Relaxed structures: CdGeAs2

The amount of Li in CdGeAs2 was varied, by putting it in place of one Ge atom in cells of 40 and 16 atoms. In each cell the atoms and the lattice relaxed.

CdGeAs2 (I-42d), relaxed in vdW-DF3-opt1 (Quantum ESPRESSO):
{"group": "I-42d", "cell": {"a": 5.979, "c": 11.36}, "sites": [["As", "8d", 0.2244, 0.75, 0.625], ["Cd", "4a", 0, 0, 0], ["Ge", "4b", 0, 0, 0.5]]}

CdGeAs2 (I-42d), relaxed in r2SCAN+SOC (our DFT code):
{"group": "I-42d", "cell": {"a": 5.979, "c": 11.301}, "sites": [["As", "8d", 0.2214, 0.75, 0.625], ["Cd", "4a", 0, 0, 0], ["Ge", "4b", 0, 0, 0.5]]}

Li substituting for Ge in CdGeAs2 (I-42d), 10% Li, relaxed in r2SCAN (our DFT code):
{"group": "I-4", "cell": {"a": 13.239, "c": 11.522}, "sites": [["As", "8g", 0.0418, 0.6405, 0.1205], ["As", "8g", 0.0436, 0.1639, 0.8778], ["As", "8g", 0.0561, 0.1301, 0.3605], ["As", "8g", 0.0587, 0.6582, 0.6272], ["As", "8g", 0.2438, 0.2516, 0.1196], ["Cd", "2a", 0, 0, 0], ["Cd", "2d", 0, 0.5, 0.75], ["Cd", "8g", 0.0938, 0.2876, 0.4917], ["Cd", "8g", 0.0965, 0.7989, 0.2442], ["Ge", "2c", 0, 0.5, 0.25], ["Ge", "8g", 0.1007, 0.3037, 0.9988], ["Ge", "8g", 0.1055, 0.7984, 0.758], ["Li", "2b", 0, 0, 0.5]]}

Li substituting for Ge in CdGeAs2 (I-42d), 10% Li, relaxed in PBEsol (our DFT code):
{"group": "I-4", "cell": {"a": 13.11, "c": 11.568}, "sites": [["As", "8g", 0.0446, 0.1628, 0.878], ["As", "8g", 0.0451, 0.6396, 0.1191], ["As", "8g", 0.0534, 0.1283, 0.359], ["As", "8g", 0.0568, 0.6582, 0.6273], ["As", "8g", 0.2447, 0.253, 0.1194], ["Cd", "2a", 0, 0, 0], ["Cd", "2d", 0, 0.5, 0.75], ["Cd", "8g", 0.0931, 0.284, 0.4916], ["Cd", "8g", 0.097, 0.7975, 0.2425], ["Ge", "2c", 0, 0.5, 0.25], ["Ge", "8g", 0.0999, 0.3046, 0.9988], ["Ge", "8g", 0.1056, 0.7985, 0.7586], ["Li", "2b", 0, 0, 0.5]]}

Li substituting for Ge in CdGeAs2 (I-42d), 10% Li, relaxed in vdW-DF3-opt1 (Quantum ESPRESSO):
{"group": "I-4", "cell": {"a": 13.194, "c": 11.61}, "sites": [["As", "8g", 0.0446, 0.1627, 0.8776], ["As", "8g", 0.0447, 0.6398, 0.1192], ["As", "8g", 0.0541, 0.1275, 0.3603], ["As", "8g", 0.057, 0.6582, 0.6273], ["As", "8g", 0.2447, 0.2531, 0.1194], ["Cd", "2a", 0, 0, 0], ["Cd", "2d", 0, 0.5, 0.75], ["Cd", "8g", 0.0931, 0.2844, 0.4913], ["Cd", "8g", 0.0958, 0.7976, 0.2433], ["Ge", "2c", 0, 0.5, 0.25], ["Ge", "8g", 0.1, 0.3043, 0.9986], ["Ge", "8g", 0.1058, 0.7984, 0.7585], ["Li", "2b", 0, 0, 0.5]]}

Li substituting for Ge in CdGeAs2 (I-42d), 10% Li, relaxed in HSE06 (our DFT code):
{"group": "I-4", "cell": {"a": 13.284, "c": 11.48}, "sites": [["As", "8g", 0.0411, 0.6409, 0.1211], ["As", "8g", 0.0434, 0.1639, 0.8775], ["As", "8g", 0.0566, 0.1295, 0.361], ["As", "8g", 0.0593, 0.6578, 0.627], ["As", "8g", 0.2439, 0.2512, 0.1195], ["Cd", "2a", 0, 0, 0], ["Cd", "2d", 0, 0.5, 0.75], ["Cd", "8g", 0.0935, 0.2886, 0.4916], ["Cd", "8g", 0.0964, 0.7991, 0.2449], ["Ge", "2c", 0, 0.5, 0.25], ["Ge", "8g", 0.1008, 0.3032, 0.999], ["Ge", "8g", 0.105, 0.7979, 0.7576], ["Li", "2b", 0, 0, 0.5]]}

Li substituting for Ge in CdGeAs2 (I-42d), 10% Li, relaxed in rev-vdW-DF2 (CP2K):
{"group": "I-4", "cell": {"a": 13.402, "c": 11.726}, "sites": [["As", "8g", 0.0438, 0.6405, 0.1197], ["As", "8g", 0.0447, 0.1625, 0.8774], ["As", "8g", 0.0548, 0.1282, 0.3616], ["As", "8g", 0.057, 0.6579, 0.6271], ["As", "8g", 0.2449, 0.2527, 0.1199], ["Cd", "2a", 0, 0, 0], ["Cd", "2d", 0, 0.5, 0.75], ["Cd", "8g", 0.0937, 0.286, 0.4913], ["Cd", "8g", 0.0953, 0.7981, 0.2442], ["Ge", "2c", 0, 0.5, 0.25], ["Ge", "8g", 0.1005, 0.3039, 0.9986], ["Ge", "8g", 0.1055, 0.7986, 0.7579], ["Li", "2b", 0, 0, 0.5]]}

Li substituting for Ge in CdGeAs2 (I-42d), 25% Li, relaxed in r2SCAN (our DFT code):
16
Lattice="-2.9822 2.8926 -5.8433 2.9822 -2.8926 -5.8433 -5.9857 -5.8047 0" pbc="T T T"
Li -2.998 -5.8 -8.702
Cd -5.98 -2.907 -8.672
As -1.454 -1.327 -7.38
As -4.515 -4.511 -7.177
Cd -2.94 -2.883 -5.847
Cd 2.929 -2.912 -5.847
Ge -5.894 -0.052 -5.838
Ge -0.081 0.043 -5.838
As -1.314 -4.392 -4.375
As -7.307 -4.288 -4.427
As -4.654 -1.526 -4.427
As 1.304 -1.403 -4.375
Cd -2.988 -0.005 -3.107
Ge -0.005 -2.897 -2.927
As -1.539 -1.575 -1.536
As -4.464 -4.196 -1.333

Li substituting for Ge in CdGeAs2 (I-42d), 25% Li, relaxed in PBEsol (our DFT code):
16
Lattice="-2.9809 2.8533 -5.8272 2.9809 -2.8533 -5.8272 -5.9701 -5.7127 0" pbc="T T T"
Cd -5.968 -2.858 -8.659
Li -2.987 -5.711 -8.627
As -1.432 -1.317 -7.37
As -4.493 -4.402 -7.162
Cd 2.9 -2.891 -5.827
Cd -2.904 -2.819 -5.827
Ge -5.882 -0.073 -5.821
Ge -0.084 0.07 -5.821
As -1.317 -4.338 -4.371
As -7.289 -4.165 -4.397
As -4.647 -1.55 -4.397
As 1.313 -1.372 -4.371
Cd -2.983 -0.001 -3.135
Ge -0.002 -2.855 -2.918
As -1.553 -1.54 -1.543
As -4.462 -4.167 -1.334

Li substituting for Ge in CdGeAs2 (I-42d), 25% Li, relaxed in vdW-DF3-opt1 (Quantum ESPRESSO):
16
Lattice="-2.9939 2.8724 -5.8479 2.9939 -2.8724 -5.8479 -6.0024 -5.7573 0" pbc="T T T"
Li -3.005 -5.754 -8.668
Cd -5.999 -2.882 -8.675
As -1.439 -1.329 -7.395
As -4.503 -4.455 -7.196
Cd 2.927 -2.917 -5.845
Cd -2.934 -2.834 -5.845
Ge -5.917 -0.074 -5.844
Ge -0.078 0.067 -5.844
As -1.33 -4.366 -4.385
As -7.311 -4.205 -4.405
As -4.686 -1.558 -4.405
As 1.323 -1.385 -4.385
Cd -2.998 -0.003 -3.158
Ge -0.004 -2.876 -2.928
As -1.562 -1.55 -1.547
As -4.5 -4.181 -1.348

Li substituting for Ge in CdGeAs2 (I-42d), 25% Li, relaxed in r2SCAN+SOC (our DFT code):
16
Lattice="-2.9872 2.8898 -5.8402 2.9872 -2.8898 -5.8402 -5.9912 -5.7945 0" pbc="T T T"
Li -3 -5.791 -8.689
Cd -5.987 -2.901 -8.671
As -1.456 -1.324 -7.376
As -4.523 -4.499 -7.174
Cd -2.94 -2.879 -5.843
Cd 2.931 -2.908 -5.843
Ge -5.898 -0.055 -5.835
Ge -0.084 0.048 -5.835
As -1.312 -4.389 -4.376
As -7.317 -4.275 -4.422
As -4.657 -1.527 -4.422
As 1.304 -1.399 -4.376
Cd -2.991 -0.004 -3.103
Ge -0.004 -2.894 -2.927
As -1.539 -1.573 -1.536
As -4.464 -4.193 -1.334

Li substituting for Ge in CdGeAs2 (I-42d), 25% Li, relaxed in HSE06 (our DFT code):
16
Lattice="-2.9413 2.9047 -5.9127 2.9413 -2.9047 -5.9127 -5.9122 -5.8379 0" pbc="T T T"
Li -2.963 -5.831 -8.86
Cd -5.905 -2.926 -8.753
As -1.427 -1.327 -7.459
As -4.406 -4.559 -7.253
Cd -2.889 -2.894 -5.919
Cd 2.874 -2.929 -5.919
Ge -5.849 -0.038 -5.912
Ge -0.048 0.023 -5.912
As -7.208 -4.332 -4.513
As -4.601 -1.52 -4.513
As -1.312 -4.405 -4.405
As 1.297 -1.418 -4.405
Cd -2.949 -0.007 -3.113
Ge -0.007 -2.912 -2.956
As -1.529 -1.592 -1.547
As -4.462 -4.198 -1.34

Li substituting for Ge in CdGeAs2 (I-42d), 25% Li, relaxed in rev-vdW-DF2 (CP2K):
16
Lattice="-3.0339 2.9144 -5.9189 3.0339 -2.9144 -5.9189 -6.0897 -5.8488 0" pbc="T T T"
Li -3.05 -5.844 -8.783
Cd -6.084 -2.929 -8.778
As -1.456 -1.351 -7.484
As -4.562 -4.527 -7.283
Ge -6.157 -5.783 -5.915
Cd 2.968 -2.966 -5.915
Cd -2.979 -2.872 -5.915
Ge -6.012 -0.075 -5.915
As -7.41 -4.282 -4.46
As -4.759 -1.576 -4.46
As -1.357 -4.427 -4.434
As 1.346 -1.411 -4.434
Cd -3.039 -0.005 -3.2
Ge -0.005 -2.919 -2.96
As -1.589 -1.574 -1.565
As -4.573 -4.246 -1.364
